Relaxed structures: ZrPdCuSn

In ZrPdCuSn, every Cu atom was replaced by Ag or Au. Each began in the structure of ZrPdCuSn, and the atoms and the lattice relaxed within its symmetry.

ZrPdCuSn (F-43m), relaxed in AM05 (VASP):
{"group": "F-43m", "cell": {"a": 6.461}, "sites": [["Cu", "4d", 0.25, 0.25, 0.75], ["Pd", "4c", 0.25, 0.25, 0.25], ["Sn", "4b", 0, 0, 0.5], ["Zr", "4a", 0, 0, 0]]}

ZrPdCuSn (F-43m), relaxed in vdW-DF3-opt1 (Quantum ESPRESSO):
{"group": "F-43m", "cell": {"a": 6.484}, "sites": [["Cu", "4d", 0.25, 0.25, 0.75], ["Pd", "4c", 0.25, 0.25, 0.25], ["Sn", "4b", 0, 0, 0.5], ["Zr", "4a", 0, 0, 0]]}

ZrPdAgSn (F-43m), unstable to distortion according to a learned potential, relaxed in AM05 (VASP):
{"group": "F-43m", "cell": {"a": 6.626}, "sites": [["Ag", "4d", 0.25, 0.25, 0.75], ["Pd", "4c", 0.25, 0.25, 0.25], ["Sn", "4b", 0, 0, 0.5], ["Zr", "4a", 0, 0, 0]]}

ZrPdAgSn (F-43m), unstable to distortion according to a learned potential, relaxed in HSE12s (our DFT code):
{"group": "F-43m", "cell": {"a": 6.675}, "sites": [["Ag", "4d", 0.25, 0.25, 0.75], ["Pd", "4c", 0.25, 0.25, 0.25], ["Sn", "4b", 0, 0, 0.5], ["Zr", "4a", 0, 0, 0]]}

ZrPdAuSn (F-43m), unstable to distortion according to a learned potential, relaxed in PBEsol (our DFT code):
{"group": "F-43m", "cell": {"a": 6.655}, "sites": [["Au", "4d", 0.25, 0.25, 0.75], ["Pd", "4c", 0.25, 0.25, 0.25], ["Sn", "4b", 0, 0, 0.5], ["Zr", "4a", 0, 0, 0]]}

ZrPdAuSn (F-43m), unstable to distortion according to a learned potential, relaxed in AM05 (VASP):
{"group": "F-43m", "cell": {"a": 6.647}, "sites": [["Au", "4d", 0.25, 0.25, 0.75], ["Pd", "4c", 0.25, 0.25, 0.25], ["Sn", "4b", 0, 0, 0.5], ["Zr", "4a", 0, 0, 0]]}

ZrPdAuSn (F-43m), unstable to distortion according to a learned potential, relaxed in vdW-DF3-opt1 (Quantum ESPRESSO):
{"group": "F-43m", "cell": {"a": 6.681}, "sites": [["Au", "4d", 0.25, 0.25, 0.75], ["Pd", "4c", 0.25, 0.25, 0.25], ["Sn", "4b", 0, 0, 0.5], ["Zr", "4a", 0, 0, 0]]}

ZrPdAuSn (F-43m), unstable to distortion according to a learned potential, relaxed in HSE06 (our DFT code):
{"group": "F-43m", "cell": {"a": 6.69}, "sites": [["Au", "4d", 0.25, 0.25, 0.75], ["Pd", "4c", 0.25, 0.25, 0.25], ["Sn", "4b", 0, 0, 0.5], ["Zr", "4a", 0, 0, 0]]}

ZrPdAuSn (F-43m), unstable to distortion according to a learned potential, relaxed in HSE12s (our DFT code):
{"group": "F-43m", "cell": {"a": 6.685}, "sites": [["Au", "4d", 0.25, 0.25, 0.75], ["Pd", "4c", 0.25, 0.25, 0.25], ["Sn", "4b", 0, 0, 0.5], ["Zr", "4a", 0, 0, 0]]}

ZrPdAuSn (F-43m), held on the lattice of ZrPdCuSn, relaxed in r2SCAN (our DFT code):
{"group": "F-43m", "cell": {"a": 6.509}, "sites": [["Au", "4d", 0.25, 0.25, 0.75], ["Pd", "4c", 0.25, 0.25, 0.25], ["Sn", "4b", 0, 0, 0.5], ["Zr", "4a", 0, 0, 0]]}

ZrPdAuSn (F-43m), held on the lattice of ZrPdCuSn, relaxed in PBEsol (our DFT code):
{"group": "F-43m", "cell": {"a": 6.465}, "sites": [["Au", "4d", 0.25, 0.25, 0.75], ["Pd", "4c", 0.25, 0.25, 0.25], ["Sn", "4b", 0, 0, 0.5], ["Zr", "4a", 0, 0, 0]]}

ZrPdAuSn (F-43m), held on the lattice of ZrPdCuSn, relaxed in AM05 (VASP):
{"group": "F-43m", "cell": {"a": 6.461}, "sites": [["Au", "4d", 0.25, 0.25, 0.75], ["Pd", "4c", 0.25, 0.25, 0.25], ["Sn", "4b", 0, 0, 0.5], ["Zr", "4a", 0, 0, 0]]}

ZrPdAuSn (F-43m), held on the lattice of ZrPdCuSn, relaxed in HSE06 (our DFT code):
{"group": "F-43m", "cell": {"a": 6.509}, "sites": [["Au", "4d", 0.25, 0.25, 0.75], ["Pd", "4c", 0.25, 0.25, 0.25], ["Sn", "4b", 0, 0, 0.5], ["Zr", "4a", 0, 0, 0]]}

ZrPdAuSn (F-43m), held on the lattice of ZrPdCuSn, relaxed in HSE12s (our DFT code):
{"group": "F-43m", "cell": {"a": 6.508}, "sites": [["Au", "4d", 0.25, 0.25, 0.75], ["Pd", "4c", 0.25, 0.25, 0.25], ["Sn", "4b", 0, 0, 0.5], ["Zr", "4a", 0, 0, 0]]}
